Relaxed structures: HfTiN2

In HfTiN2, every Ti atom was replaced by Si or Zr. Each began in the structure of HfTiN2, and the atoms and the lattice relaxed within its symmetry.

HfZrN2 (P4/mmm), held on the lattice of HfTiN2, relaxed in PBE (VASP):
{"group": "P4/mmm", "cell": {"a": 3.125, "c": 4.409}, "sites": [["Hf", "1a", 0, 0, 0], ["N", "1b", 0, 0, 0.5], ["N", "1c", 0.5, 0.5, 0], ["Zr", "1d", 0.5, 0.5, 0.5]]}
